Computed properties of Cs4SiGeS6 (Cm)

This crystal was modelled from Cs2SiS3 (C2/m) by replacing 50% of the Si by Ge in an ordered pattern.

Method
r2SCAN: meta-GGA DFT (our DFT code), gave the structure
HSE06: hybrid DFT (our DFT code), at the r2SCAN geometry
PBEsol: plane-wave DFT (our DFT code), relaxed for itself

Computing times, on virtual CPUs of a shared AMD EPYC server
Method | k-points | One run
r2SCAN (our DFT code) | 4×4×3 | 1.9 min on 1 CPU
PBEsol (our DFT code) | 4×4×3 | 56 s on 1 CPU
r2SCAN+D3(BJ)-ATM (our DFT code) | 4×4×3 | 82 s on 1 CPU
TASK (VASP) | 4×4×3 | not given
HSE06 (our DFT code) | 2×2×2 | 73 s on 1 CPU
HISS (our DFT code) | 2×2×2 | 87 s on 1 CPU
One run is the wall time to compute the 12-atom cell from scratch, at fixed geometry with those k-points, plus any analysis of its bands, orbitals and charges, which differs between methods.

The formation energy's elemental references include the S8 molecule.

Structure
{"space_group": "Cm (No. 8)", "abc_angstrom": [13.869, 7.231, 10.048], "angles": [90, 125.31, 90], "sites": [["Ge", "2a", 0.3863, 0, 0.8224], ["Si", "2a", 0.6136, 0, 0.1752], ["S", "4b", 0.0052, 0.2728, 0.0054], ["S", "2a", 0.2142, 0, 0.7787], ["S", "2a", 0.7807, 0, 0.2221], ["S", "2a", 0.3901, 0, 0.6108], ["S", "2a", 0.6091, 0, 0.3782], ["Cs", "2a", 0.0769, 0, 0.3568], ["Cs", "2a", 0.9186, 0, 0.6413], ["Cs", "2a", 0.3009, 0, 0.1872], ["Cs", "2a", 0.6991, 0, 0.8166]]}

Properties
Property | Method and value
Band gap (eV) | r2SCAN gives 2.95, HSE06 gives 3.66, PBEsol gives 2.45
Formation energy (eV/atom) | r2SCAN gives −1.265, PBEsol gives −1.104
Volume per atom (Å³) | r2SCAN gives 34.26, PBEsol gives 32.85
Mean static permittivity | r2SCAN gives 7.3, PBEsol gives 8.4
Bulk modulus (GPa) | PBEsol gives 16

In r2SCAN the gap is nearly direct; the valence edge is mainly S p; the conduction edge is mainly S p and Ge s.

Stability
At 0 K, r2SCAN finds no imaginary vibration at the zone centre.